Relaxed structures: ScGe2SbTe5

In ScGe2SbTe5, every Te atom was replaced by S or Se. Each began in the structure of ScGe2SbTe5, and the atoms and the lattice relaxed within its symmetry.

ScGe2SbTe5 (P3m1), relaxed in rev-vdW-DF2 (VASP):
{"group": "P3m1", "cell": {"a": 4.214, "c": 17.062}, "sites": [["Ge", "1b", "1/3", "2/3", 0.8989], ["Ge", "1c", "2/3", "1/3", 0.1035], ["Sb", "1a", 0, 0, 0.324], ["Sc", "1a", 0, 0, 0.682], ["Te", "1a", 0, 0, 0.993], ["Te", "1b", "1/3", "2/3", 0.1968], ["Te", "1b", "1/3", "2/3", 0.591], ["Te", "1c", "2/3", "1/3", 0.4243], ["Te", "1c", "2/3", "1/3", 0.7865]]}
